Crystal record: Ta6VC7 (R-3m)

The starting structure is that of TaC (Fm-3m), with 1/7 of the Ta replaced by V in one ordered arrangement.

Our DFT code relaxed the cell in r2SCAN, with our DFT code's soft PAW datasets, plane waves to 500 eV, Gaussian smearing of 0.1 eV. A copy was also relaxed with PBEsol (our DFT code), the machine-learned potential MACE-MPA-0 and the hybrid HSE06 (our DFT code).

Computing times, on virtual CPUs of a shared AMD EPYC server
Method | k-points | One run
r2SCAN (our DFT code) | 12×12×12 | 2 min on 4 CPUs
r2SCAN (VASP) | 12×12×12 | not given
PBEsol (our DFT code) | 12×12×12 | 85 s on 2 CPUs
r2SCAN+SOC (our DFT code) | 12×12×12 | 93 s on 16 CPUs
HSE06 (our DFT code) | 11×11×11 | 2.1 min on 16 CPUs
HISS (our DFT code) | 11×11×11 | 89 s on 16 CPUs
MACE-MPA-0 | n/a | under 1 s on 1 CPU
One run is the wall time to compute the 14-atom cell from scratch, at fixed geometry with those k-points, plus any analysis of its bands, orbitals and charges, which differs between methods.

The formation energy's elemental references include diamond-cubic C. HSE06 tends to make a metal's bands too wide and its moments too large, so a GGA is often nearer to measurement. The density of states is a broadened average over interpolated bands, and can be 20% or more from the value at the Fermi level itself.

data_Ta6VC7
_symmetry_space_group_name_H-M 'R-3m'
_symmetry_Int_Tables_number 166
_cell_length_a 3.135
_cell_length_b 3.135
_cell_length_c 53.402
_cell_angle_alpha 90
_cell_angle_beta 90
_cell_angle_gamma 120
loop_
_atom_site_label
_atom_site_fract_x
_atom_site_fract_y
_atom_site_fract_z
C1 0 0 0.2849
C2 0 0 0.4303
C3 0 0 0.1449
C4 0 0 0
V1 0 0 0.5
Ta1 0 0 0.3577
Ta2 0 0 0.0724
Ta3 0 0 0.2119

At 0 K, PBEsol finds no imaginary vibration at the zone centre.

Property | r2SCAN | PBEsol | MACE-MPA-0 | HSE06
Formation energy (eV/atom) | −0.704 | −0.647 | −0.600 | −0.699
Bulk modulus (GPa) | n/a | 338 | 359 | n/a
Density of states within 0.4 eV of E_F (states/eV per atom) | 0.34 | 0.35 | n/a | 0.29
Shear modulus (GPa) | n/a | 229 | 208 | n/a